Relaxed structures: CuCrF4

Films of CuCrF4 with (100) faces were cut to different thicknesses. Each has the bulk's composition, and bare surfaces. Indices refer to the conventional cell of the ordered crystal (Cmmm). The in-plane lattice was held at the bulk's, and all atoms relaxed.

The (100) surface of CuCrF4 (Cmmm), 6.8 Å film, spin-polarized, relaxed in PBE (Quantum ESPRESSO):
12
Lattice="7.355 0 0 0 3.1039 0 0 0 19.2508" pbc="T T F"
F 0 0 6.523
Cu 0 1.552 7.647
F 2.453 1.552 7.958
F 4.902 1.552 7.958
Cr 3.678 0 8.117
F 0 0 9.127
F 3.678 0 10.124
Cr 0 0 11.133
F 1.225 1.552 11.292
F 6.13 1.552 11.292
Cu 3.678 1.552 11.604
F 3.678 0 12.727

The (100) surface of CuCrF4 (Cmmm), 10.1 Å film, spin-polarized, relaxed in PBE (Quantum ESPRESSO):
18
Lattice="7.355 0 0 0 3.1039 0 0 0 22.6305" pbc="T T F"
F 0 0 6.724
Cu 0 1.552 7.835
F 2.447 1.552 7.789
F 4.908 1.552 7.789
Cr 3.678 0 7.895
F 0 0 9.389
F 3.678 0 9.973
Cr 0 0 11.315
F 1.235 1.552 11.315
Cu 3.678 1.552 11.315
F 6.12 1.552 11.315
F 3.678 0 12.657
F 0 0 13.241
Cr 3.678 0 14.735
Cu 0 1.552 14.795
F 2.447 1.552 14.841
F 4.908 1.552 14.841
F 0 0 15.907

The (100) surface of CuCrF4 (Cmmm), 13.5 Å film, spin-polarized, relaxed in PBE (Quantum ESPRESSO):
24
Lattice="7.355 0 0 0 3.1039 0 0 0 26.0102" pbc="T T F"
F 0 0 6.647
Cu 0 1.552 7.756
F 2.444 1.552 7.869
F 4.911 1.552 7.869
Cr 3.678 0 7.98
F 0 0 9.316
F 3.678 0 10.064
Cr 0 0 11.232
F 1.242 1.552 11.259
F 6.113 1.552 11.259
Cu 3.678 1.552 11.404
F 3.678 0 12.83
F 0 0 13.18
Cu 0 1.552 14.606
Cr 3.678 0 14.778
F 2.436 1.552 14.751
F 4.919 1.552 14.751
F 0 0 15.946
F 3.678 0 16.694
Cr 0 0 18.03
F 1.233 1.552 18.141
F 6.122 1.552 18.141
Cu 3.678 1.552 18.255
F 3.678 0 19.363
